Relaxed structures: Tl2O2ClI

In Tl2O2ClI, a fraction x of the Cl atoms was replaced by F. Every composition used one cell of 12 atoms with 2 of these sites, and the atoms and the lattice relaxed.

Tl2O2ClI (Pmm2), relaxed in vdW-DF2 (VASP):
{"group": "Pmm2", "cell": {"a": 4.04, "b": 4.283, "c": 9.126}, "sites": [["Cl", "1c", 0.5, 0, 0.2119], ["I", "1b", 0, 0.5, 0.5045], ["O", "1b", 0, 0.5, 0.9166], ["O", "1c", 0.5, 0, 0.8467], ["Tl", "1a", 0, 0, 0.0033], ["Tl", "1d", 0.5, 0.5, 0.7552]]}

Tl2O2ClI (Pmm2), relaxed in r2SCAN+rVV10 (our DFT code):
{"group": "Pmm2", "cell": {"a": 3.835, "b": 4.156, "c": 8.806}, "sites": [["Cl", "1c", 0.5, 0, 0.2076], ["I", "1b", 0, 0.5, 0.5098], ["O", "1b", 0, 0.5, 0.9177], ["O", "1c", 0.5, 0, 0.8456], ["Tl", "1a", 0, 0, 0.9998], ["Tl", "1d", 0.5, 0.5, 0.7576]]}

Tl2O2ClI (Pmm2), relaxed in HSE06+D3(BJ) (our DFT code):
{"group": "Pmm2", "cell": {"a": 3.813, "b": 4.088, "c": 8.68}, "sites": [["Cl", "1a", 0, 0, 0.2095], ["I", "1d", 0.5, 0.5, 0.5078], ["O", "1a", 0, 0, 0.8449], ["O", "1d", 0.5, 0.5, 0.9189], ["Tl", "1b", 0, 0.5, 0.7551], ["Tl", "1c", 0.5, 0, 0.0019]]}

Tl4O4ClFI2 (Fmm2), relaxed in rVV10 (our DFT code):
{"group": "Fmm2", "cell": {"a": 7.716, "b": 8.524, "c": 16.97}, "sites": [["Cl", "4a", 0, 0, 0.3643], ["F", "4a", 0, 0, 0.8393], ["I", "8b", 0.25, 0.25, 0.4948], ["O", "4a", 0, 0, 0.1741], ["O", "4a", 0, 0, 0.6711], ["O", "8b", 0.25, 0.25, 0.2146], ["Tl", "8c", 0, 0.2471, 0.1278], ["Tl", "8d", 0.2424, 0, 0.7573]]}

Tl4O4ClFI2 (Fmm2), relaxed in vdW-DF2 (VASP):
{"group": "Fmm2", "cell": {"a": 7.922, "b": 8.638, "c": 17.725}, "sites": [["Cl", "4a", 0, 0, 0.3613], ["F", "4a", 0, 0, 0.8355], ["I", "8b", 0.25, 0.25, 0.4979], ["O", "4a", 0, 0, 0.1745], ["O", "4a", 0, 0, 0.6716], ["O", "8b", 0.25, 0.25, 0.214], ["Tl", "8c", 0, 0.2471, 0.1291], ["Tl", "8d", 0.2421, 0, 0.7566]]}

Tl4O4ClFI2 (Fmm2), relaxed in r2SCAN+rVV10 (our DFT code):
{"group": "Fmm2", "cell": {"a": 7.559, "b": 8.356, "c": 17.052}, "sites": [["Cl", "4a", 0, 0, 0.3595], ["F", "4a", 0, 0, 0.8335], ["I", "8b", 0.25, 0.25, 0.0007], ["O", "4a", 0, 0, 0.174], ["O", "4a", 0, 0, 0.6713], ["O", "8b", 0.25, 0.25, 0.2146], ["Tl", "8c", 0, 0.2475, 0.1298], ["Tl", "8d", 0.2433, 0, 0.7549]]}

Tl4O4ClFI2 (Fmm2), relaxed in HSE06+D3(BJ) (our DFT code):
{"group": "Fmm2", "cell": {"a": 7.523, "b": 8.212, "c": 16.85}, "sites": [["Cl", "4a", 0, 0, 0.3599], ["F", "4a", 0, 0, 0.8347], ["I", "8b", 0.25, 0.25, 0.0001], ["O", "4a", 0, 0, 0.1734], ["O", "4a", 0, 0, 0.6714], ["O", "8b", 0.25, 0.25, 0.2151], ["Tl", "8c", 0, 0.2477, 0.1284], ["Tl", "8d", 0.2435, 0, 0.7557]]}

Tl4O4ClFI2 (Fmm2), relaxed in LDA (CP2K):
{"group": "Fmm2", "cell": {"a": 7.528, "b": 8.369, "c": 16.622}, "sites": [["Cl", "4a", 0, 0, 0.3644], ["F", "4a", 0, 0, 0.8388], ["I", "8b", 0.25, 0.25, 0.4955], ["O", "4a", 0, 0, 0.1751], ["O", "4a", 0, 0, 0.6723], ["O", "8b", 0.25, 0.25, 0.2133], ["Tl", "8c", 0, 0.2474, 0.1278], ["Tl", "8d", 0.2436, 0, 0.7571]]}

Tl2O2FI (Pmm2), relaxed in r2SCAN+D3(BJ) (our DFT code):
{"group": "Pmm2", "cell": {"a": 3.766, "b": 4.182, "c": 7.583}, "sites": [["F", "1c", 0.5, 0, 0.2025], ["I", "1b", 0, 0.5, 0.4597], ["O", "1b", 0, 0.5, 0.946], ["O", "1c", 0.5, 0, 0.8426], ["Tl", "1a", 0, 0, 0.035], ["Tl", "1d", 0.5, 0.5, 0.7523]]}

Tl2O2FI (Pmm2), relaxed in rVV10 (our DFT code):
{"group": "Pmm2", "cell": {"a": 3.829, "b": 4.275, "c": 7.599}, "sites": [["F", "1c", 0.5, 0, 0.2124], ["I", "1b", 0, 0.5, 0.449], ["O", "1b", 0, 0.5, 0.9444], ["O", "1c", 0.5, 0, 0.8431], ["Tl", "1a", 0, 0, 0.0394], ["Tl", "1d", 0.5, 0.5, 0.7499]]}

Tl2O2FI (Pmm2), relaxed in vdW-DF2 (VASP):
{"group": "Pmm2", "cell": {"a": 3.894, "b": 4.353, "c": 8.029}, "sites": [["F", "1c", 0.5, 0, 0.2025], ["I", "1b", 0, 0.5, 0.4589], ["O", "1b", 0, 0.5, 0.9438], ["O", "1c", 0.5, 0, 0.8435], ["Tl", "1a", 0, 0, 0.0349], ["Tl", "1d", 0.5, 0.5, 0.7544]]}

Tl2O2FI (Pmm2), relaxed in HSE06+D3(BJ) (our DFT code):
{"group": "Pmm2", "cell": {"a": 3.745, "b": 4.102, "c": 7.525}, "sites": [["F", "1c", 0.5, 0, 0.2029], ["I", "1b", 0, 0.5, 0.4612], ["O", "1b", 0, 0.5, 0.9471], ["O", "1c", 0.5, 0, 0.8422], ["Tl", "1a", 0, 0, 0.0355], ["Tl", "1d", 0.5, 0.5, 0.7492]]}
